AgCuClBr (P3m1)

The starting structure is that of CuCl (P6_3mc), with 1/2 of the Cu replaced by Ag and 1/2 of the Cl replaced by Br in one ordered arrangement.

Structure relaxed by PBEsol in the program GPAW. Relaxed separately: the machine-learned potential PET-MAD-S 1.6+D3(BJ).

Computing times, on virtual CPUs of a shared server
Method | k-points | One run
PBEsol (GPAW) | 9×9×5 | 2.6 min on 2 CPUs
PET-MAD-S 1.6+D3(BJ) | n/a | under 1 s on 1 CPU
One run is the wall time to compute the 4-atom cell from scratch, at fixed geometry with those k-points, plus any analysis of its bands, orbitals and charges, which differs between methods.

The formation energy's elemental references include the Br2 molecule.

Property | PBEsol | PET-MAD-S 1.6+D3(BJ)
Band gap (eV) | 0.31 | n/a
Formation energy (eV/atom) | −0.374 | −0.510
Volume per atom (Å³) | 23.52 | 23.79
Harmonic-mean electron mass (m_e) | 0.139 | n/a
Harmonic-mean hole mass (m_e) | 0.49 | n/a
Highest TO phonon at Γ (cm⁻¹) | 242 | 248

In PBEsol the gap is direct; the valence edge is mainly Cu d and Br p. Local-orbital PBEsol in the program SIESTA disagrees on the band gap, giving 0.71 eV.

At 0 K, PBEsol finds no imaginary vibration at the zone centre, though PET-MAD-S 1.6+D3(BJ) finds it unstable against strain.

data_AgCuClBr
_symmetry_space_group_name_H-M 'P3m1'
_symmetry_Int_Tables_number 156
_cell_length_a 3.986
_cell_length_b 3.986
_cell_length_c 6.837
_cell_angle_alpha 90
_cell_angle_beta 90
_cell_angle_gamma 120
loop_
_atom_site_label
_atom_site_fract_x
_atom_site_fract_y
_atom_site_fract_z
Cl1 0 0 0.0328
Cu1 0 0 0.3649
Br1 0.3333 0.6667 0.4855
Ag1 0.3333 0.6667 0.8669

Cu has 3 Br at 2.44 and 1 Cl at 2.27 Å; Ag has 1 Br at 2.61 and 3 Cl at 2.57 Å.